Relaxed structures: Al2PAs

One point defect at a time was put into Al2PAs: P vacancy (site 2 of 4); As vacancy (site 4 of 4); As interstitial. The perfect cell has 64 atoms. Its lattice was held, and the atoms relaxed.

Al2PAs (P3m1), relaxed in r2SCAN+D4:
{"group": "P3m1", "cell": {"a": 3.924, "c": 25.78}, "sites": [["Al", "1b", "1/3", "2/3", 0.0024], ["Al", "1b", "1/3", "2/3", 0.2524], ["Al", "1b", "1/3", "2/3", 0.5024], ["Al", "1b", "1/3", "2/3", 0.7456], ["Al", "1c", "2/3", "1/3", 0.1238], ["Al", "1c", "2/3", "1/3", 0.3738], ["Al", "1c", "2/3", "1/3", 0.624], ["Al", "1c", "2/3", "1/3", 0.874], ["As", "1b", "1/3", "2/3", 0.1573], ["As", "1b", "1/3", "2/3", 0.4072], ["As", "1b", "1/3", "2/3", 0.9072], ["As", "1c", "2/3", "1/3", 0.779], ["P", "1b", "1/3", "2/3", 0.6535], ["P", "1c", "2/3", "1/3", 0.0318], ["P", "1c", "2/3", "1/3", 0.2818], ["P", "1c", "2/3", "1/3", 0.5318]]}

A neutral P vacancy (site 2 of 4) in Al2PAs (P3m1), 64-atom cell, spin-polarized, relaxed in r2SCAN:
{"group": "P3m1", "cell": {"a": 7.871, "c": 25.886}, "sites": [["Al", "1a", 0, 0, 0.1242], ["Al", "1a", 0, 0, 0.375], ["Al", "1a", 0, 0, 0.6091], ["Al", "1a", 0, 0, 0.8734], ["Al", "1b", "1/3", "2/3", 0.0015], ["Al", "1b", "1/3", "2/3", 0.2542], ["Al", "1b", "1/3", "2/3", 0.5027], ["Al", "1b", "1/3", "2/3", 0.7451], ["Al", "3d", 0.0001, 0.5001, 0.6241], ["Al", "3d", 0.0005, 0.5002, 0.1242], ["Al", "3d", 0.3292, 0.1646, 0.7426], ["Al", "3d", 0.3298, 0.1649, 0.5066], ["Al", "3d", 0.3336, 0.1668, 0.0021], ["Al", "3d", 0.334, 0.167, 0.2535], ["Al", "3d", 0.5005, 0.001, 0.8723], ["Al", "3d", 0.5008, 0.0017, 0.3764], ["As", "1a", 0, 0, 0.7782], ["As", "1b", "1/3", "2/3", 0.1585], ["As", "1b", "1/3", "2/3", 0.408], ["As", "1b", "1/3", "2/3", 0.9057], ["As", "3d", 0.3302, 0.1651, 0.4107], ["As", "3d", 0.3335, 0.1668, 0.158], ["As", "3d", 0.3338, 0.1669, 0.9065], ["As", "3d", 0.5013, 0.0026, 0.7767], ["P", "1a", 0, 0, 0.0318], ["P", "1a", 0, 0, 0.2829], ["P", "1b", "1/3", "2/3", 0.6535], ["P", "3d", 0.0005, 0.5002, 0.0318], ["P", "3d", 0.0023, 0.5012, 0.5326], ["P", "3d", 0.3254, 0.1627, 0.6499], ["P", "3d", 0.5004, 0.0007, 0.2838]]}

A neutral P vacancy (site 2 of 4) in Al2PAs (P3m1), 64-atom cell, spin-polarized, relaxed in PBEsol:
{"group": "P3m1", "cell": {"a": 7.863, "c": 25.836}, "sites": [["Al", "1b", "1/3", "2/3", 0.1243], ["Al", "1b", "1/3", "2/3", 0.3749], ["Al", "1b", "1/3", "2/3", 0.6065], ["Al", "1b", "1/3", "2/3", 0.8734], ["Al", "1c", "2/3", "1/3", 0.0014], ["Al", "1c", "2/3", "1/3", 0.2549], ["Al", "1c", "2/3", "1/3", 0.5029], ["Al", "1c", "2/3", "1/3", 0.745], ["Al", "3d", 0.1662, 0.3324, 0.2539], ["Al", "3d", 0.1665, 0.333, 0.0022], ["Al", "3d", 0.1692, 0.3384, 0.7417], ["Al", "3d", 0.1701, 0.3402, 0.5077], ["Al", "3d", 0.3309, 0.1655, 0.3769], ["Al", "3d", 0.3321, 0.166, 0.8719], ["Al", "3d", 0.3334, 0.1667, 0.6242], ["Al", "3d", 0.3341, 0.167, 0.1243], ["As", "1b", "1/3", "2/3", 0.7782], ["As", "1c", "2/3", "1/3", 0.159], ["As", "1c", "2/3", "1/3", 0.4082], ["As", "1c", "2/3", "1/3", 0.9053], ["As", "3d", 0.1663, 0.3326, 0.9065], ["As", "3d", 0.1665, 0.333, 0.1582], ["As", "3d", 0.1686, 0.3372, 0.4115], ["As", "3d", 0.3299, 0.1649, 0.7761], ["P", "1b", "1/3", "2/3", 0.0318], ["P", "1b", "1/3", "2/3", 0.2829], ["P", "1c", "2/3", "1/3", 0.6534], ["P", "3d", 0.1717, 0.3435, 0.6489], ["P", "3d", 0.3324, 0.1662, 0.2842], ["P", "3d", 0.3341, 0.167, 0.0318], ["P", "3d", 0.3355, 0.1677, 0.5326]]}

A neutral P vacancy (site 2 of 4) in Al2PAs (P3m1), 64-atom cell, spin-polarized, relaxed in r2SCAN+D4:
{"group": "P3m1", "cell": {"a": 7.848, "c": 25.78}, "sites": [["Al", "1b", "1/3", "2/3", 0.1243], ["Al", "1b", "1/3", "2/3", 0.375], ["Al", "1b", "1/3", "2/3", 0.6079], ["Al", "1b", "1/3", "2/3", 0.8734], ["Al", "1c", "2/3", "1/3", 0.0014], ["Al", "1c", "2/3", "1/3", 0.2544], ["Al", "1c", "2/3", "1/3", 0.5028], ["Al", "1c", "2/3", "1/3", 0.7451], ["Al", "3d", 0.1663, 0.3326, 0.2536], ["Al", "3d", 0.1665, 0.3331, 0.0021], ["Al", "3d", 0.1689, 0.3378, 0.7424], ["Al", "3d", 0.1691, 0.3382, 0.507], ["Al", "3d", 0.3315, 0.1658, 0.3766], ["Al", "3d", 0.3323, 0.1661, 0.8722], ["Al", "3d", 0.3334, 0.1667, 0.6242], ["Al", "3d", 0.3339, 0.1669, 0.1243], ["As", "1b", "1/3", "2/3", 0.7782], ["As", "1c", "2/3", "1/3", 0.1587], ["As", "1c", "2/3", "1/3", 0.4081], ["As", "1c", "2/3", "1/3", 0.9056], ["As", "3d", 0.1664, 0.3328, 0.9065], ["As", "3d", 0.1665, 0.3331, 0.1581], ["As", "3d", 0.1684, 0.3368, 0.411], ["As", "3d", 0.3305, 0.1653, 0.7766], ["P", "1b", "1/3", "2/3", 0.0318], ["P", "1b", "1/3", "2/3", 0.2829], ["P", "1c", "2/3", "1/3", 0.6535], ["P", "3d", 0.1711, 0.3421, 0.6496], ["P", "3d", 0.3325, 0.1663, 0.284], ["P", "3d", 0.3339, 0.1669, 0.0318], ["P", "3d", 0.3357, 0.1678, 0.5326]]}

A neutral As vacancy (site 4 of 4) in Al2PAs (P3m1), 64-atom cell, spin-polarized, relaxed in r2SCAN:
{"group": "P3m1", "cell": {"a": 7.871, "c": 25.886}, "sites": [["Al", "1a", 0, 0, 0.0029], ["Al", "1a", 0, 0, 0.242], ["Al", "1a", 0, 0, 0.5017], ["Al", "1a", 0, 0, 0.746], ["Al", "1c", "2/3", "1/3", 0.1244], ["Al", "1c", "2/3", "1/3", 0.3734], ["Al", "1c", "2/3", "1/3", 0.6232], ["Al", "1c", "2/3", "1/3", 0.8756], ["Al", "3d", 0.0007, 0.5004, 0.501], ["Al", "3d", 0.0012, 0.5006, 0.0049], ["Al", "3d", 0.1584, 0.3168, 0.1275], ["Al", "3d", 0.1652, 0.3303, 0.3713], ["Al", "3d", 0.1667, 0.3335, 0.6236], ["Al", "3d", 0.1671, 0.3343, 0.875], ["Al", "3d", 0.5002, 0.0004, 0.7459], ["Al", "3d", 0.5005, 0.0009, 0.2521], ["As", "1a", 0, 0, 0.4064], ["As", "1a", 0, 0, 0.9078], ["As", "1c", "2/3", "1/3", 0.78], ["As", "3d", 0.0005, 0.5003, 0.9091], ["As", "3d", 0.002, 0.501, 0.4054], ["As", "3d", 0.1668, 0.3336, 0.7796], ["As", "3d", 0.5003, 0.0006, 0.1575], ["P", "1a", 0, 0, 0.6536], ["P", "1c", "2/3", "1/3", 0.0327], ["P", "1c", "2/3", "1/3", 0.2818], ["P", "1c", "2/3", "1/3", 0.5306], ["P", "3d", 0.1641, 0.3282, 0.2786], ["P", "3d", 0.1649, 0.3299, 0.0348], ["P", "3d", 0.1668, 0.3335, 0.5312], ["P", "3d", 0.5002, 0.0003, 0.6535]]}

A neutral As vacancy (site 4 of 4) in Al2PAs (P3m1), 64-atom cell, spin-polarized, relaxed in PBEsol:
{"group": "P3m1", "cell": {"a": 7.863, "c": 25.836}, "sites": [["Al", "1a", 0, 0, 0.0032], ["Al", "1a", 0, 0, 0.2368], ["Al", "1a", 0, 0, 0.5019], ["Al", "1a", 0, 0, 0.7459], ["Al", "1c", "2/3", "1/3", 0.1246], ["Al", "1c", "2/3", "1/3", 0.3733], ["Al", "1c", "2/3", "1/3", 0.6226], ["Al", "1c", "2/3", "1/3", 0.8766], ["Al", "3d", 0.0012, 0.5006, 0.5005], ["Al", "3d", 0.002, 0.501, 0.0063], ["Al", "3d", 0.1563, 0.3125, 0.1292], ["Al", "3d", 0.1641, 0.3283, 0.3701], ["Al", "3d", 0.1668, 0.3336, 0.6235], ["Al", "3d", 0.1674, 0.3349, 0.8754], ["Al", "3d", 0.5004, 0.0009, 0.7458], ["Al", "3d", 0.5005, 0.001, 0.2522], ["As", "1a", 0, 0, 0.4065], ["As", "1a", 0, 0, 0.908], ["As", "1c", "2/3", "1/3", 0.7806], ["As", "3d", 0.001, 0.5005, 0.9102], ["As", "3d", 0.0034, 0.5017, 0.4045], ["As", "3d", 0.1669, 0.3339, 0.7797], ["As", "3d", 0.5001, 0.0002, 0.1576], ["P", "1a", 0, 0, 0.6534], ["P", "1c", "2/3", "1/3", 0.033], ["P", "1c", "2/3", "1/3", 0.2817], ["P", "1c", "2/3", "1/3", 0.5298], ["P", "3d", 0.1622, 0.3244, 0.2771], ["P", "3d", 0.1642, 0.3283, 0.0361], ["P", "3d", 0.1669, 0.3339, 0.5309], ["P", "3d", 0.5004, 0.0008, 0.6533]]}

A neutral As vacancy (site 4 of 4) in Al2PAs (P3m1), 64-atom cell, spin-polarized, relaxed in r2SCAN+D4:
{"group": "P3m1", "cell": {"a": 7.848, "c": 25.78}, "sites": [["Al", "1a", 0, 0, 0.0029], ["Al", "1a", 0, 0, 0.2405], ["Al", "1a", 0, 0, 0.5017], ["Al", "1a", 0, 0, 0.746], ["Al", "1c", "2/3", "1/3", 0.1245], ["Al", "1c", "2/3", "1/3", 0.3734], ["Al", "1c", "2/3", "1/3", 0.6231], ["Al", "1c", "2/3", "1/3", 0.8759], ["Al", "3d", 0.0008, 0.5004, 0.5009], ["Al", "3d", 0.0013, 0.5007, 0.0052], ["Al", "3d", 0.1577, 0.3154, 0.1279], ["Al", "3d", 0.1649, 0.3299, 0.371], ["Al", "3d", 0.1667, 0.3335, 0.6236], ["Al", "3d", 0.1672, 0.3344, 0.8751], ["Al", "3d", 0.5003, 0.0005, 0.7459], ["Al", "3d", 0.5005, 0.0009, 0.2521], ["As", "1a", 0, 0, 0.4064], ["As", "1a", 0, 0, 0.9078], ["As", "1c", "2/3", "1/3", 0.7802], ["As", "3d", 0.0007, 0.5003, 0.9094], ["As", "3d", 0.0023, 0.5012, 0.4052], ["As", "3d", 0.1668, 0.3337, 0.7796], ["As", "3d", 0.5003, 0.0006, 0.1575], ["P", "1a", 0, 0, 0.6536], ["P", "1c", "2/3", "1/3", 0.0328], ["P", "1c", "2/3", "1/3", 0.2818], ["P", "1c", "2/3", "1/3", 0.5304], ["P", "3d", 0.1636, 0.3272, 0.2782], ["P", "3d", 0.1647, 0.3294, 0.0351], ["P", "3d", 0.1668, 0.3336, 0.5311], ["P", "3d", 0.5002, 0.0004, 0.6535]]}

A neutral As interstitial in Al2PAs (P3m1), 64-atom cell, spin-polarized, relaxed in r2SCAN:
65
Lattice="3.9355 -6.8165 0 -7.8711 0 0 0 0 -25.8863" pbc="T T T"
As -0.09 -5.918 -23.909
As 1.104 -3.81 -23.902
As -3.805 -4.534 -23.471
As -1.935 -1.293 -23.471
As -6.048 -1.081 -23.395
Al 2.091 -5.776 -22.615
Al -4.02 -2.25 -22.626
Al -1.955 -5.684 -22.458
Al -0.019 -2.313 -22.449
As 1.945 -5.69 -20.163
As -3.967 -2.277 -20.152
As -1.984 -5.677 -20.045
As -0.031 -2.291 -20.039
Al -3.978 -4.537 -19.258
Al -2.017 -1.136 -19.257
Al -0.001 -4.566 -19.225
Al -5.911 -1.152 -19.238
P -0.015 -4.558 -16.862
P -3.966 -4.548 -16.882
P -5.927 -1.144 -16.869
P -2 -1.141 -16.881
Al -1.995 -5.687 -16.116
Al 1.948 -5.691 -16.1
Al -3.963 -2.279 -16.106
Al -0.027 -2.278 -16.116
P -1.999 -5.684 -13.741
P 1.942 -5.687 -13.729
P -3.964 -2.278 -13.732
P -0.032 -2.277 -13.741
Al -3.964 -4.55 -12.975
Al -0.03 -4.549 -12.982
Al -5.935 -1.139 -12.982
Al -1.996 -1.142 -12.976
As -3.969 -4.548 -10.526
As -0.033 -4.547 -10.529
As -5.94 -1.137 -10.531
As -2 -1.139 -10.526
Al -2 -5.682 -9.664
Al 1.933 -5.682 -9.665
Al -3.972 -2.273 -9.674
Al -0.034 -2.276 -9.663
P -2.004 -5.678 -7.291
P 1.931 -5.681 -7.292
P -3.978 -2.27 -7.306
P -0.039 -2.274 -7.291
Al -3.973 -4.536 -6.545
Al -0.035 -4.546 -6.528
Al -5.94 -1.136 -6.541
Al -2.013 -1.14 -6.545
As -3.974 -4.518 -4.095
As -0.03 -4.548 -4.072
As -5.945 -1.133 -4.09
As -2.029 -1.148 -4.095
Al -2.021 -5.677 -3.24
Al 1.957 -5.695 -3.244
Al -3.993 -2.26 -3.182
Al -0.049 -2.259 -3.242
P -2.016 -5.673 -0.876
P 1.995 -5.718 -0.875
P -0.05 -2.266 -0.879
P -4.009 -2.252 -0.785
Al 0.016 -4.573 -0.2
Al -3.953 -4.537 -0.078
Al -2.002 -1.158 -0.078
Al -5.987 -1.111 -0.022

A neutral As interstitial in Al2PAs (P3m1), 64-atom cell, spin-polarized, relaxed in PBEsol:
65
Lattice="3.9317 -6.8098 0 -7.8633 0 0 0 0 -25.8358" pbc="T T T"
Al -5.992 -1.103 -25.827
As -0.044 -5.968 -23.917
As 1.194 -3.822 -23.916
As -3.781 -4.506 -23.42
As -1.939 -1.316 -23.42
As -6.108 -1.036 -23.322
Al 2.129 -5.792 -22.569
Al -4.067 -2.215 -22.599
Al -1.879 -5.609 -22.419
Al -0.034 -2.411 -22.418
As 1.949 -5.687 -20.123
As -3.956 -2.278 -20.129
As -1.969 -5.673 -20.002
As -0.022 -2.301 -20.002
Al 0.009 -4.567 -19.169
Al -3.967 -4.531 -19.225
Al -5.894 -1.159 -19.207
Al -2.01 -1.142 -19.225
P -3.956 -4.547 -16.851
P -1.991 -1.144 -16.851
P -0.005 -4.559 -16.811
P -5.917 -1.146 -16.838
Al -1.989 -5.685 -16.088
Al 1.957 -5.692 -16.069
Al -3.953 -2.28 -16.081
Al -0.022 -2.279 -16.089
P -1.994 -5.68 -13.715
P 1.944 -5.685 -13.701
P -3.957 -2.278 -13.708
P -0.029 -2.276 -13.715
Al -3.956 -4.547 -12.955
Al -0.027 -4.547 -12.964
Al -5.927 -1.14 -12.963
Al -1.991 -1.143 -12.955
As -3.965 -4.544 -10.504
As -0.034 -4.543 -10.51
As -5.937 -1.134 -10.511
As -1.998 -1.137 -10.504
Al -3.97 -2.27 -9.655
Al -1.998 -5.675 -9.64
Al 1.93 -5.676 -9.641
Al -0.035 -2.275 -9.64
P -2.005 -5.67 -7.27
P 1.924 -5.673 -7.27
P -3.979 -2.265 -7.29
P -0.043 -2.271 -7.27
Al -3.974 -4.528 -6.534
Al -0.04 -4.539 -6.506
Al -5.94 -1.133 -6.529
Al -2.017 -1.138 -6.534
As -3.975 -4.503 -4.084
As -5.949 -1.127 -4.079
As -2.039 -1.149 -4.084
As -0.036 -4.541 -4.048
Al -2.031 -5.668 -3.224
Al 1.955 -5.691 -3.238
Al -4.003 -2.251 -3.161
Al -0.057 -2.25 -3.224
P -2.041 -5.666 -0.861
P 1.979 -5.705 -0.873
P -0.065 -2.243 -0.861
P -4.026 -2.237 -0.771
Al -0.013 -4.554 -0.235
Al -3.974 -4.517 -0.07
Al -2.026 -1.143 -0.07

A neutral As interstitial in Al2PAs (P3m1), 64-atom cell, spin-polarized, relaxed in r2SCAN+D4:
65
Lattice="3.9239 -6.7964 0 -7.8478 0 0 0 0 -25.78" pbc="T T T"
As -0.077 -5.918 -23.822
As 1.113 -3.804 -23.811
As -3.785 -4.52 -23.374
As -1.928 -1.301 -23.374
As -6.045 -1.072 -23.292
Al 2.095 -5.765 -22.528
Al -4.018 -2.241 -22.539
Al -1.933 -5.656 -22.368
Al -0.025 -2.328 -22.354
As 1.94 -5.673 -20.084
As -3.956 -2.27 -20.075
As -1.976 -5.659 -19.963
As -0.03 -2.286 -19.953
Al -3.966 -4.522 -19.182
Al -5.892 -1.148 -19.163
Al -2.013 -1.133 -19.18
Al 0.002 -4.555 -19.145
P -3.954 -4.535 -16.813
P -0.013 -4.545 -16.789
P -5.909 -1.141 -16.802
P -1.994 -1.137 -16.812
Al -1.988 -5.67 -16.052
Al -0.027 -2.272 -16.053
Al 1.943 -5.674 -16.034
Al -3.951 -2.272 -16.042
P -1.993 -5.667 -13.685
P 1.937 -5.671 -13.671
P -3.952 -2.271 -13.675
P -0.032 -2.269 -13.685
Al -3.951 -4.536 -12.923
Al -0.03 -4.535 -12.93
Al -5.918 -1.136 -12.931
Al -1.99 -1.139 -12.923
As -3.957 -4.534 -10.481
As -0.033 -4.533 -10.486
As -5.923 -1.133 -10.487
As -1.994 -1.135 -10.481
Al -1.994 -5.665 -9.623
Al 1.927 -5.665 -9.624
Al -3.961 -2.266 -9.635
Al -0.034 -2.269 -9.623
P -1.998 -5.661 -7.259
P 1.925 -5.663 -7.259
P -3.967 -2.262 -7.275
P -0.039 -2.267 -7.258
Al -3.961 -4.521 -6.518
Al -0.036 -4.532 -6.498
Al -5.923 -1.132 -6.514
Al -2.008 -1.137 -6.518
As -3.963 -4.502 -4.077
As -0.03 -4.534 -4.051
As -5.928 -1.128 -4.071
As -2.026 -1.144 -4.077
Al -2.017 -5.658 -3.225
Al 1.952 -5.678 -3.23
Al -3.984 -2.252 -3.164
Al -0.05 -2.25 -3.228
P -2.014 -5.654 -0.869
P 1.989 -5.7 -0.871
P -0.053 -2.255 -0.873
P -4.002 -2.242 -0.777
Al 0.011 -4.556 -0.205
Al -3.944 -4.521 -0.077
Al -2 -1.153 -0.078
Al -5.974 -1.105 -0.016
